Relaxed structures: RhCoNi4Al6

One point defect at a time was put into RhCoNi4Al6: Co-on-Al antisite (next to 6 Al, 2 Co, 4 Ni and 2 Rh); Ni vacancy (site 2 of 4); Ni vacancy (site 4 of 4). The perfect cell has 24 atoms. Its lattice was held, and the atoms relaxed.

RhCoNi4Al6 (Pmm2), spin-polarized, relaxed in r2SCAN:
{"group": "Pmm2", "cell": {"a": 2.912, "b": 5.749, "c": 8.608}, "sites": [["Al", "2g", 0, 0.2512, 0.5004], ["Al", "2g", 0, 0.2542, 0.1726], ["Al", "2g", 0, 0.2574, 0.8271], ["Co", "1d", 0.5, 0.5, 0.6634], ["Ni", "1c", 0.5, 0, 0.3361], ["Ni", "1c", 0.5, 0, 0.6644], ["Ni", "1d", 0.5, 0.5, 0.0022], ["Ni", "1d", 0.5, 0.5, 0.3343], ["Rh", "1c", 0.5, 0, 0.9994]]}

RhCoNi4Al6 (Pmm2), spin-polarized, relaxed in PBEsol:
{"group": "Pmm2", "cell": {"a": 2.871, "b": 5.733, "c": 8.695}, "sites": [["Al", "2h", 0.5, 0.2508, 0.5011], ["Al", "2h", 0.5, 0.2556, 0.1726], ["Al", "2h", 0.5, 0.2581, 0.8263], ["Co", "1b", 0, 0.5, 0.663], ["Ni", "1a", 0, 0, 0.3354], ["Ni", "1a", 0, 0, 0.6653], ["Ni", "1b", 0, 0.5, 0.3378], ["Ni", "1b", 0, 0.5, 0.9995], ["Rh", "1a", 0, 0, 0.9989]]}

A neutral Co-on-Al antisite (next to 6 Al, 2 Co, 4 Ni and 2 Rh) in RhCoNi4Al6 (Pmm2), 24-atom cell, spin-polarized, relaxed in r2SCAN:
24
Lattice="5.8233 0 0 2.9117 -5.7495 0 -2.9117 0 -8.6083" pbc="T T T"
Ni 0.019 -2.868 -8.557
Ni 2.892 -2.868 -8.557
Al 4.368 -4.284 -7.16
Al 1.456 -4.292 -7.116
Al 1.456 -1.454 -7.126
Al -1.456 -1.448 -7.134
Ni 2.912 -5.743 -5.71
Ni 5.823 -5.743 -5.71
Ni -0.002 -2.88 -5.729
Ni 2.913 -2.88 -5.729
Al 1.456 -4.316 -4.259
Al 4.368 -4.314 -4.304
Al 1.456 -1.444 -4.299
Al 4.368 -1.446 -4.305
Co 2.921 -2.879 -2.898
Co 5.814 -2.879 -2.898
Ni 0.009 -0.029 -2.887
Ni 2.903 -0.029 -2.887
Co 7.279 -4.203 -1.575
Al 4.368 -4.273 -1.481
Al 1.456 -1.531 -1.464
Al 4.368 -1.455 -1.482
Rh 2.912 -5.742 -0.016
Rh 5.823 -5.742 -0.016

A neutral Co-on-Al antisite (next to 6 Al, 2 Co, 4 Ni and 2 Rh) in RhCoNi4Al6 (Pmm2), 24-atom cell, spin-polarized, relaxed in PBEsol:
24
Lattice="5.7428 0 0 2.8714 -5.7325 0 -2.8714 0 -8.6952" pbc="T T T"
Ni 0.007 -2.876 -8.681
Ni 2.865 -2.876 -8.681
Al 1.436 -4.275 -7.194
Al 4.307 -4.269 -7.226
Al -1.436 -1.452 -7.209
Al 1.436 -1.462 -7.207
Ni 2.87 -5.73 -5.773
Ni 5.745 -5.73 -5.773
Ni 0.001 -2.869 -5.763
Ni 2.871 -2.869 -5.763
Al 1.436 -4.305 -4.299
Al 4.307 -4.299 -4.342
Al 1.436 -1.433 -4.332
Al 4.307 -1.437 -4.338
Co 2.877 -2.875 -2.927
Co 5.737 -2.875 -2.927
Ni 0.008 -0.008 -2.899
Ni 2.863 -0.008 -2.899
Co 7.178 -4.191 -1.568
Al 4.307 -4.255 -1.5
Al 1.436 -1.533 -1.485
Al 4.307 -1.446 -1.509
Rh 2.867 -5.725 -0.023
Rh 5.748 -5.725 -0.023

A neutral Ni vacancy (site 2 of 4) in RhCoNi4Al6 (Pmm2), 24-atom cell, spin-polarized, relaxed in r2SCAN:
{"group": "Fmm2", "cell": {"a": 5.823, "b": 11.499, "c": 17.217}, "sites": [["Al", "16e", 0.2413, 0.1242, 0.0878], ["Al", "16e", 0.2421, 0.1234, 0.2489], ["Al", "16e", 0.2496, 0.1298, 0.4135], ["Co", "8c", 0, 0.25, 0.3302], ["Ni", "4a", 0, 0, 0.3354], ["Ni", "4a", 0, 0, 0.6687], ["Ni", "4a", 0, 0, 0.8301], ["Ni", "8c", 0, 0.2426, 0.6667], ["Ni", "8c", 0, 0.2492, 0.5029], ["Rh", "4a", 0, 0, 0.5011], ["Rh", "4a", 0, 0, 0.9966]]}

A neutral Ni vacancy (site 2 of 4) in RhCoNi4Al6 (Pmm2), 24-atom cell, spin-polarized, relaxed in PBEsol:
{"group": "Fmm2", "cell": {"a": 5.743, "b": 11.465, "c": 17.39}, "sites": [["Al", "16e", 0.2417, 0.1245, 0.0879], ["Al", "16e", 0.2422, 0.1232, 0.2489], ["Al", "16e", 0.2496, 0.1306, 0.4132], ["Co", "8c", 0, 0.2497, 0.8296], ["Ni", "4a", 0, 0, 0.3355], ["Ni", "4a", 0, 0, 0.6684], ["Ni", "4a", 0, 0, 0.8308], ["Ni", "8c", 0, 0.2424, 0.6681], ["Ni", "8c", 0, 0.2492, 0.5026], ["Rh", "4a", 0, 0, 0.5004], ["Rh", "4a", 0, 0, 0.9964]]}

A neutral Ni vacancy (site 4 of 4) in RhCoNi4Al6 (Pmm2), 24-atom cell, spin-polarized, relaxed in r2SCAN:
{"group": "Fmm2", "cell": {"a": 5.823, "b": 11.499, "c": 17.217}, "sites": [["Al", "16e", 0.2409, 0.121, 0.9988], ["Al", "16e", 0.2414, 0.12, 0.8378], ["Al", "16e", 0.2488, 0.1226, 0.6632], ["Co", "4a", 0, 0, 0.0853], ["Co", "4a", 0, 0, 0.5809], ["Ni", "4a", 0, 0, 0.2512], ["Ni", "4a", 0, 0, 0.4167], ["Ni", "4a", 0, 0, 0.7476], ["Ni", "8c", 0, 0.2425, 0.4184], ["Ni", "8c", 0, 0.2497, 0.0805], ["Rh", "8c", 0, 0.249, 0.2511]]}

A neutral Ni vacancy (site 4 of 4) in RhCoNi4Al6 (Pmm2), 24-atom cell, spin-polarized, relaxed in PBEsol:
{"group": "Fmm2", "cell": {"a": 5.743, "b": 11.465, "c": 17.39}, "sites": [["Al", "16e", 0.2412, 0.1211, 0.9988], ["Al", "16e", 0.2423, 0.12, 0.838], ["Al", "16e", 0.2494, 0.1229, 0.6631], ["Co", "4a", 0, 0, 0.0849], ["Co", "4a", 0, 0, 0.5813], ["Ni", "4a", 0, 0, 0.2501], ["Ni", "4a", 0, 0, 0.4181], ["Ni", "4a", 0, 0, 0.7477], ["Ni", "8c", 0, 0.2423, 0.4183], ["Ni", "8c", 0, 0.2493, 0.5802], ["Rh", "8c", 0, 0.2493, 0.2512]]}
